Zn7SeS5Te (Cm)

Zn7SeS5Te was built from Zn7Se6Te (Imm2; itself made from ZnSe by substitution) by replacing 83.3% of the Se by S in an ordered pattern.

Method
HSE06: hybrid DFT (our DFT code), gave the structure
r2SCAN: meta-GGA DFT (our DFT code), relaxed for itself
PET-OMAD-S: machine-learned potential, relaxed for itself

Computing times, on virtual CPUs of a shared AMD EPYC server
Method | k-points | One run
HSE06 (our DFT code) | 3×3×3 | 87 s on 2 CPUs
r2SCAN (our DFT code) | 6×6×6 | 2.6 min on 2 CPUs
r2SCAN+D3(BJ)-ATM (our DFT code) | 6×6×6 | 2 min on 1 CPU
PET-OMAD-S | n/a | under 1 s on 1 CPU
One run is the wall time to compute the 14-atom cell from scratch, at fixed geometry with those k-points, plus any analysis of its bands, orbitals and charges, which differs between methods. Semilocal runs correct the energies, forces and stresses of HSE06 (our DFT code) for a coarse k-mesh, and a single run's time leaves them out.

Spin-orbit coupling is left out of the properties listed below, though the crystal holds Te. The formation energy's elemental references include the S8 molecule. The HSE06 k-mesh is coarse, which can put its gap about 0.1 eV off.

Structure
The crystal is monoclinic, Cm (No. 8), with a = 28.143 Å, b = 3.940 Å, c = 5.549 Å, β = 101.4°. Its sites are Zn 2a (0.6416, 0, 0.629), 2a (0.0792, 0, 0.066), 2a (0.4991, 0, 0.549), 2a (0.9210, 0, 0.909), 2a (0.3558, 0, 0.345), 2a (0.7869, 0, 0.776), 2a (0.2164, 0, 0.229); S 2a (0.1455, 0, 0.396), 2a (0.5748, 0, 0.826), 2a (0.4236, 0, 0.675), 2a (0.8543, 0, 0.104), 2a (0.2873, 0, 0.536); Se 2a (0.7145, 0, 0.962); Te 2a (0, 0, 0.249).

Stability
At 0 K, HSE06 finds no imaginary vibration at the zone centre.

Properties
Band gap (eV): HSE06 gives 1.96, r2SCAN gives 1.50
Formation energy (eV/atom): HSE06 gives −0.883, r2SCAN gives −0.887, PET-OMAD-S gives −0.721
Volume per atom (Å³): HSE06 gives 21.54, r2SCAN gives 21.14, PET-OMAD-S gives 20.75
Bulk modulus (GPa): PET-OMAD-S gives 69
Harmonic-mean electron mass (m_e): r2SCAN gives 0.171

In HSE06 the gap is direct. OptB88-vdW in the program VASP disagrees on the band gap, giving 0.84 eV. PBEsol in our DFT code disagrees on the band gap, giving 0.94 eV.